Crystal record: Zr6Fe8Cu15 (Fm-3m)

The starting structure is that of Tb6Cu23 (Fm-3m), with the Cu on one of its sites replaced by Fe, and Tb replaced by Zr.

Method
VASP relaxed the atoms and the lattice in PBE, with PBE PAW potentials (Fe_pv, Cu, Zr_sv), a 520 eV cutoff, Gaussian smearing of 0.1 eV and 4×4×4 k-points along the computed cell's own vectors. The spins are collinear and spin–orbit coupling is left out, so no moment has an orbital part. An atom's moment is the part within a sphere round it, so the atoms' moments needn't add up to the cell's. In a test, such moments on V to Ni lay typically 0.2 to 0.4 μB from measured ordered moments. In a test, a search of spin orders like the one below ended with antiparallel spins for three in four known antiferromagnets, and with parallel ones for seven in eight ferromagnets.

Computing times, on virtual CPUs of a shared Intel Xeon server
Method | k-points | Work | Runs | Total CPU time
PBE (VASP) | 4×4×4 | 1 cell of 29 atoms, relaxed | 4 | 5.4 h
A total includes any relaxation, mostly from another method's geometry, and further runs for band edges, spin states, other properties or references, whose cells and meshes can differ.

The PBE formation energy is against the pure elements, each relaxed by the same method, and has no fitted corrections. In a test on known compounds, such values lay typically 0.05 eV per atom from measured enthalpies, and over 0.18 in one case of ten. It doesn't show whether the crystal is stable against other compounds.

Structure
The crystal is cubic (Fm-3m). Its 29-atom cell in fractional coordinates:
a, b, c = 8.339, 8.339, 8.339 Å; α, β, γ = 60°, 60°, 60°
Fe 0.8813 0.8813 0.3562
Fe 0.8813 0.3562 0.8813
Fe 0.3562 0.8813 0.8813
Fe 0.8813 0.8813 0.8813
Fe 0.1187 0.1187 0.6438
Fe 0.1187 0.6438 0.1187
Fe 0.6438 0.1187 0.1187
Fe 0.1187 0.1187 0.1187
Cu 0 0 0
Cu 0 0 0.5
Cu 0.5 0 0.5
Cu 0 0.5 0.5
Cu 0.5 0.5 0
Cu 0 0.5 0
Cu 0.5 0 0
Cu 0.6714 0.6714 0.9857
Cu 0.6714 0.9857 0.6714
Cu 0.9857 0.6714 0.6714
Cu 0.6714 0.6714 0.6714
Cu 0.3286 0.3286 0.0143
Cu 0.3286 0.0143 0.3286
Cu 0.0143 0.3286 0.3286
Cu 0.3286 0.3286 0.3286
Zr 0.7101 0.7101 0.2899
Zr 0.2899 0.7101 0.2899
Zr 0.7101 0.2899 0.2899
Zr 0.2899 0.2899 0.7101
Zr 0.7101 0.2899 0.7101
Zr 0.2899 0.7101 0.7101

Spin moments in μB, in the same order of atoms:
PBE: 2.41 2.41 2.41 2.41 2.41 2.41 2.41 2.41 0.10 0.03 0.03 0.03 0.03 0.03 0.03 0.02 0.02 0.02 0.02 0.02 0.02 0.02 0.02 −0.21 −0.21 −0.21 −0.21 −0.21 −0.21

Results
Net spin moment of the 29-atom cell: PBE gives 17.74 μB
Formation energy: PBE gives −0.014 eV/atom
Volume: PBE gives 14.14 Å³ per atom

In PBE the state given has parallel spins, and no gap or one of under 0.1 eV. Its spins started with sizes of 3 μB on Fe. The crystal was first relaxed from a start with parallel spins, and two other patterns of signs were then tried at that geometry. The first state is the one given. The nearest other had antiparallel spins that don't cancel, with a net moment of 13.31 μB for this cell, and lay 34 meV per atom of Fe above it. An order that wasn't tried may lie lower. The relaxation kept the symmetry of the atoms and their starting spins. Any distortions of under 0.02 Å were then averaged out.